Relaxed structures: HfNiGe

Biaxial strain was applied to HfNiGe in the (001) plane. Positive strain is tensile. Indices refer to the conventional cell of the ordered crystal (F-43m). The atoms and the rest of the lattice relaxed, so that the only stress is the imposed one.

HfNiGe (F-43m), -2% biaxial strain in the (001) plane, relaxed in PBEsol (VASP):
{"group": "I-4m2", "cell": {"a": 4.008, "c": 5.875}, "sites": [["Ge", "2a", 0, 0, 0], ["Hf", "2b", 0, 0, 0.5], ["Ni", "2c", 0, 0.5, 0.25]]}

HfNiGe (F-43m), -1% biaxial strain in the (001) plane, relaxed in PBEsol (VASP):
{"group": "I-4m2", "cell": {"a": 4.048, "c": 5.827}, "sites": [["Ge", "2a", 0, 0, 0], ["Hf", "2b", 0, 0, 0.5], ["Ni", "2c", 0, 0.5, 0.25]]}

HfNiGe (F-43m), +1% biaxial strain in the (001) plane, relaxed in PBEsol (VASP):
{"group": "I-4m2", "cell": {"a": 4.13, "c": 5.742}, "sites": [["Ge", "2a", 0, 0, 0], ["Hf", "2b", 0, 0, 0.5], ["Ni", "2c", 0, 0.5, 0.25]]}

HfNiGe (F-43m), +2% biaxial strain in the (001) plane, relaxed in PBEsol (VASP):
{"group": "I-4m2", "cell": {"a": 4.171, "c": 5.703}, "sites": [["Ge", "2a", 0, 0, 0], ["Hf", "2b", 0, 0, 0.5], ["Ni", "2d", 0, 0.5, 0.75]]}

HfNiGe (F-43m), +2% biaxial strain in the (001) plane, other dimensions held, relaxed in PBEsol (VASP):
{"group": "I-4m2", "cell": {"a": 4.171, "c": 5.783}, "sites": [["Ge", "2a", 0, 0, 0], ["Hf", "2b", 0, 0, 0.5], ["Ni", "2d", 0, 0.5, 0.75]]}
